Orthorhombic CsYCdTe2Se from first principles

CsYCdTe2Se was derived from CsYCdSe3 (Cmcm) by replacing 66.7% of the Se by Te in an ordered pattern.

How was it computed?
The geometry is from PBE (VASP, 450 eV cutoff) under symmetry constraints. Single-point runs followed with the hybrid HSE06@PBE (GPAW). Values from the machine-learned potential PET-OMat-S+D3(BJ) follow a separate relaxation.

Computing times, on virtual CPUs of a shared server
Method | k-points | One run
PBE (VASP) | 6×6×2 | not given
rSCAN (GPAW) | 6×6×2 | 18 min on 8 CPUs
HSE06@PBE (GPAW) | 3×3×1 | 2.5 min on 4 CPUs
PET-OMat-S+D3(BJ) | n/a | under 1 s on 1 CPU
One run is the wall time to compute the 12-atom cell from scratch, at fixed geometry with those k-points, plus any analysis of its bands, orbitals and charges, which differs between methods.

Spin-orbit coupling is left out of the properties listed below, though the crystal holds Te.

Where are the atoms?
data_CsYCdTe2Se
_symmetry_space_group_name_H-M 'Cmcm'
_symmetry_Int_Tables_number 63
_cell_length_a 4.489
_cell_length_b 17.002
_cell_length_c 11.459
_cell_angle_alpha 90
_cell_angle_beta 90
_cell_angle_gamma 90
loop_
_atom_site_label
_atom_site_fract_x
_atom_site_fract_y
_atom_site_fract_z
Se1 0 0.0524 0.25
Te1 0 0.3755 0.0408
Y1 0 0 0
Cd1 0 0.4608 0.25
Cs1 0 0.7388 0.25

What does the calculation predict?
Band gap (eV): PBE gives 1.55, HSE06@PBE gives 2.34
Formation energy (eV/atom): PBE gives −1.192, PET-OMat-S+D3(BJ) gives −1.185
Volume per atom (Å³): PBE gives 36.44, PET-OMat-S+D3(BJ) gives 34.08
Bulk modulus (GPa): PET-OMat-S+D3(BJ) gives 23
Harmonic-mean electron mass (m_e): PBE gives 0.320
Harmonic-mean hole mass (m_e): PBE gives 0.41

In PBE the gap is direct; the valence edge is mainly Te p; the conduction edge is mainly Y d and Cd s.

What is known of its stability?
At 0 K, PET-OMat-S+D3(BJ) finds no imaginary vibration in a supercell of 24 atoms. Its PBE energy of mixing from CsYCdSe3 and CsYCdTe3 in the Cmcm structure is +5 meV/atom.